Crystal record: Pt3P2Se2 (I213)

Pt3P2Se2 was built from Pt3Bi2Se2 (I213) by replacing Bi by P.

PBE: plane-wave DFT (GPAW), gave the structure
MACE-MPA-0: machine-learned potential, relaxed for itself

Computing times, on virtual CPUs of a shared server
Method | k-points | One run
PBE (GPAW) | 5×5×5 | 2.7 min on 2 CPUs
MACE-MPA-0 | n/a | under 1 s on 1 CPU
One run is the wall time to compute the 14-atom cell from scratch, at fixed geometry with those k-points, plus any analysis of its bands, orbitals and charges, which differs between methods.

An atom moved by 1.9 Å as the cell relaxed, so its bonds may not be those that it was built with. The density of states is a broadened average over interpolated bands, and can be 20% or more from the value at the Fermi level itself. The formation energy's elemental references include orthorhombic P.

The crystal is cubic, I213 (No. 199), with a = 8.701 Å. Its sites are Se 8a (0.016, 0.016, 0.016); Pt 12b (0, 1/4, 0.830); P 8a (0.360, 0.360, 0.360).

Formation energy (eV/atom): PBE gives −0.221, MACE-MPA-0 gives −0.290
Volume per atom (Å³): PBE gives 23.52, MACE-MPA-0 gives 22.91
Bulk modulus (GPa): MACE-MPA-0 gives 73
Density of states within 0.4 eV of E_F (states/eV per atom): PBE gives 0.40

It has no band gap in PBE.

At 0 K, MACE-MPA-0 finds no imaginary vibration at the zone centre.